Relaxed structures: NbWS3Se

One point defect at a time was put into NbWS3Se: S vacancy (site 2 of 3); S vacancy (site 3 of 3); W vacancy. The perfect cell has 24 atoms. Its lattice was held, and the atoms relaxed.

A neutral S vacancy (site 2 of 3) in NbWS3Se (P3m1), 24-atom cell, relaxed in PBE+D3(BJ) (VASP):
{"group": "P3m1", "cell": {"a": 6.515, "c": 12.122}, "sites": [["Nb", "1a", 0, 0, 0.753], ["Nb", "3d", 0.0006, 0.5003, 0.7523], ["S", "1b", "1/3", "2/3", 0.6219], ["S", "1b", "1/3", "2/3", 0.8832], ["S", "3d", 0.0017, 0.5009, 0.1181], ["S", "3d", 0.3331, 0.1666, 0.6223], ["S", "3d", 0.3338, 0.1669, 0.8827], ["Se", "1a", 0, 0, 0.3836], ["Se", "3d", 0.503, 0.0059, 0.382], ["W", "1b", "1/3", "2/3", 0.2426], ["W", "3d", 0.3254, 0.1627, 0.2418]]}

A neutral S vacancy (site 3 of 3) in NbWS3Se (P3m1), 24-atom cell, relaxed in PBE+D3(BJ) (VASP):
{"group": "P3m1", "cell": {"a": 6.515, "c": 12.122}, "sites": [["Nb", "1c", "2/3", "1/3", 0.7486], ["Nb", "3d", 0.1798, 0.3595, 0.75], ["S", "1a", 0, 0, 0.647], ["S", "1c", "2/3", "1/3", 0.1173], ["S", "3d", 0.0021, 0.501, 0.6164], ["S", "3d", 0.1668, 0.3336, 0.1171], ["S", "3d", 0.5017, 0.0033, 0.883], ["Se", "1c", "2/3", "1/3", 0.3834], ["Se", "3d", 0.1662, 0.3323, 0.3835], ["W", "1a", 0, 0, 0.2424], ["W", "3d", 0.5, 0, 0.243]]}

A neutral W vacancy in NbWS3Se (P3m1), 24-atom cell, relaxed in PBE+D3(BJ) (VASP):
{"group": "P3m1", "cell": {"a": 6.515, "c": 12.122}, "sites": [["Nb", "1a", 0, 0, 0.7546], ["Nb", "3d", 0.501, 0.0019, 0.7532], ["S", "1a", 0, 0, 0.116], ["S", "1b", "1/3", "2/3", 0.6231], ["S", "1b", "1/3", "2/3", 0.8823], ["S", "3d", 0.0071, 0.5035, 0.1201], ["S", "3d", 0.3316, 0.1658, 0.6232], ["S", "3d", 0.3336, 0.1668, 0.8844], ["Se", "1a", 0, 0, 0.3731], ["Se", "3d", 0.5058, 0.0116, 0.386], ["W", "3d", 0.3486, 0.1743, 0.2358]]}
